Relaxed structures: InAl3O6

In InAl3O6, one Al atom in 12 (site 1 of 3) was replaced by Si, Ge or Zr. All runs used one cell of 40 atoms, in which the atoms and the lattice relaxed.

Si substituting for Al (site 1 of 3) in InAl3O6 (R3), 1 in 12, relaxed in PBEsol:
{"group": "R3", "cell": {"a": 9.933, "c": 13.337}, "sites": [["Al", "3a", 0, 0, 0.6443], ["Al", "3a", 0, 0, 0.8497], ["Al", "9b", 0.0013, 0.503, 0.8497], ["Al", "9b", 0.1665, 0.3354, 0.4855], ["Al", "9b", 0.1682, 0.3386, 0.9756], ["In", "3a", 0, 0, 0.3865], ["In", "9b", 0.1657, 0.8312, 0.7018], ["O", "9b", 0.0095, 0.171, 0.5743], ["O", "9b", 0.0134, 0.6718, 0.577], ["O", "9b", 0.0302, 0.8654, 0.0914], ["O", "9b", 0.0392, 0.3583, 0.0813], ["O", "9b", 0.1305, 0.6799, 0.0818], ["O", "9b", 0.1541, 0.0039, 0.2423], ["O", "9b", 0.1542, 0.1281, 0.7493], ["O", "9b", 0.1585, 0.4899, 0.5764], ["Si", "3a", 0, 0, 0.1604]]}

Ge substituting for Al (site 1 of 3) in InAl3O6 (R3), 1 in 12, relaxed in PBEsol:
{"group": "R3", "cell": {"a": 9.991, "c": 13.361}, "sites": [["Al", "3a", 0, 0, 0.6448], ["Al", "3a", 0, 0, 0.8502], ["Al", "9b", 0.1665, 0.8325, 0.977], ["Al", "9b", 0.1666, 0.3349, 0.4859], ["Al", "9b", 0.1668, 0.8297, 0.1839], ["Ge", "3a", 0, 0, 0.156], ["In", "3a", 0, 0, 0.3789], ["In", "9b", 0.0035, 0.5007, 0.3684], ["O", "9b", 0.0107, 0.1703, 0.5753], ["O", "9b", 0.0119, 0.6719, 0.5766], ["O", "9b", 0.0338, 0.8565, 0.0859], ["O", "9b", 0.0393, 0.3587, 0.0832], ["O", "9b", 0.1369, 0.6783, 0.0827], ["O", "9b", 0.1548, 0.127, 0.7497], ["O", "9b", 0.1599, 0.0022, 0.2446], ["O", "9b", 0.16, 0.4899, 0.5769]]}

Zr substituting for Al (site 1 of 3) in InAl3O6 (R3), 1 in 12, relaxed in PBEsol:
{"group": "R3", "cell": {"a": 10.079, "c": 13.423}, "sites": [["Al", "3a", 0, 0, 0.6466], ["Al", "3a", 0, 0, 0.8514], ["Al", "9b", 0.0026, 0.501, 0.6445], ["Al", "9b", 0.1669, 0.8295, 0.4853], ["Al", "9b", 0.1707, 0.3442, 0.1832], ["In", "3a", 0, 0, 0.3885], ["In", "9b", 0.0014, 0.4995, 0.3662], ["O", "9b", 0.009, 0.6701, 0.5766], ["O", "9b", 0.0141, 0.1692, 0.5757], ["O", "9b", 0.0359, 0.3601, 0.0836], ["O", "9b", 0.0398, 0.8531, 0.0797], ["O", "9b", 0.1376, 0.6779, 0.0847], ["O", "9b", 0.1524, 0.1306, 0.7505], ["O", "9b", 0.1544, 0.4843, 0.9081], ["O", "9b", 0.1649, 0.4898, 0.5774], ["Zr", "3a", 0, 0, 0.167]]}
